Mg2YAsO6 (R3)

Mg2YAsO6 was modelled from Mg2YBiO6 (R3) by replacing Bi by As.

Structure relaxed by HSE06 in the program VASP. Relaxed separately: r2SCAN (VASP), the machine-learned potential SevenNet-l3i5 and rSCAN (VASP).

Computing times, on virtual CPUs of a shared Intel Xeon server
Method | k-points | One run
HSE06 (VASP) | 3×3×3 | not given
r2SCAN (VASP) | 5×5×5 | not given
rSCAN (VASP) | 5×5×5 | not given
TASK (GPAW) | 5×5×5 | 3.8 min on 2 CPUs
DD-r2SCANH (VASP) | 3×3×3 | not given
HSE06+BSE (VASP) | 6×6×6 | not given
SevenNet-l3i5 | n/a | under 1 s on 1 CPU
One run is the wall time to compute the 10-atom cell from scratch, at fixed geometry with those k-points, plus any analysis of its bands, orbitals and charges, which differs between methods. One run of DD-r2SCANH (VASP) leaves out the run for its permittivity. Semilocal runs correct the energies, forces and stresses of HSE06 (VASP) for a coarse k-mesh, and a single run's time leaves them out. The time of a method with +BSE in its name includes its semilocal bands and screening, but not the run whose gap it borrows.

The HSE06 k-mesh is coarse, which can put its gap about 0.05 eV off.

data_Mg2YAsO6
_symmetry_space_group_name_H-M 'R3'
_symmetry_Int_Tables_number 146
_cell_length_a 5.178
_cell_length_b 5.178
_cell_length_c 13.982
_cell_angle_alpha 90
_cell_angle_beta 90
_cell_angle_gamma 120
loop_
_atom_site_label
_atom_site_fract_x
_atom_site_fract_y
_atom_site_fract_z
O1 0.0173 0.3734 0.2146
O2 0.0491 0.6495 0.0619
Mg1 0 0 0.2752
Mg2 0 0 0.7858
Y1 0 0 0.9973
As1 0 0 0.481

Y has 6 O at 2.15 to 2.37 Å; Mg has 6 O at 2.00 to 2.20 Å; As has 6 O at 1.84 to 1.87 Å.

At 0 K, SevenNet-l3i5 finds no imaginary vibration in a supercell of 80 atoms.

Property | HSE06 | r2SCAN | SevenNet-l3i5 | rSCAN
Band gap (eV) | 5.75 | 4.45 | n/a | 4.45
Formation energy (eV/atom) | −2.539 | −2.683 | −2.386 | −2.701
Volume per atom (Å³) | 10.82 | 10.86 | 11.31 | 10.80
Bulk modulus (GPa) | n/a | n/a | 151 | n/a
Harmonic-mean electron mass (m_e) | 0.462 | 0.520 | n/a | 0.524
Harmonic-mean hole mass (m_e) | 3.84 | n/a | n/a | n/a

In HSE06 the gap is indirect; the conduction edge is mainly O s, As s and O p. TASK in the program GPAW disagrees on the harmonic-mean electron mass, giving 1.420 m_e. Excitons were added by the Bethe-Salpeter equation (HSE06+BSE, in VASP), on r2SCAN bands moved rigidly to the gap of HSE06. In tests, such excitons' binding energies lay 10 to 90% above those of published calculations. The ions are held still. In a polar crystal their screening weakens the real binding, at times severalfold if it is well under 1 eV. The equation's k-mesh and limited bands can put its refractive index 5% off, or 10% near the absorption edge. HSE06's gap is often 1 to 3 eV too narrow in a wide-gap crystal, and about 1 eV in a thin film, which puts the excitons too low by as much, and an index up to 15% too high. In HSE06+BSE, the lowest direct exciton's binding energy is 1.56 eV, the lowest bright exciton's energy is 5.09 eV and the mean refractive index at 589 nm is 1.92. The binding energy counts from the smallest direct gap, and that exciton is dark or weak.